Relaxed structures: MnNiF4

One point defect at a time was put into MnNiF4: F vacancy (next to 1 Mn and 2 Ni); Mn vacancy. The perfect cell has 24 atoms. Its lattice was held, and the atoms relaxed.

A neutral F vacancy (next to 1 Mn and 2 Ni) in MnNiF4 (Cmmm), 24-atom cell, spin-polarized, relaxed in PBEsol (VASP):
{"group": "Imm2", "cell": {"a": 6.722, "b": 12.587, "c": 6.672}, "sites": [["F", "2a", 0, 0, 0.3051], ["F", "2a", 0, 0, 0.6914], ["F", "2b", 0, 0.5, 0.3224], ["F", "4d", 0, 0.2444, 0.3008], ["F", "4d", 0, 0.2492, 0.6909], ["F", "8e", 0.2001, 0.3783, 0.9941], ["F", "8e", 0.2066, 0.123, 0.0035], ["Mn", "2a", 0, 0, 0.9986], ["Mn", "2b", 0, 0.5, 0.0154], ["Mn", "4d", 0, 0.2489, 0.9981], ["Ni", "4d", 0, 0.1245, 0.4965], ["Ni", "4d", 0, 0.3773, 0.5056]]}

A neutral Mn vacancy in MnNiF4 (Cmmm), 24-atom cell, spin-polarized, relaxed in PBEsol (VASP):
{"group": "Immm", "cell": {"a": 6.672, "b": 6.722, "c": 12.587}, "sites": [["F", "4e", 0.182, 0.5, 0.5], ["F", "4f", 0.1932, 0.5, 0], ["F", "8l", 0, 0.1857, 0.3658], ["F", "8l", 0, 0.2031, 0.1413], ["F", "8m", 0.1919, 0.5, 0.2532], ["Mn", "2c", 0, 0, 0.5], ["Mn", "4i", 0, 0, 0.241], ["Ni", "4j", 0, 0.5, 0.1294], ["Ni", "4j", 0, 0.5, 0.3794]]}
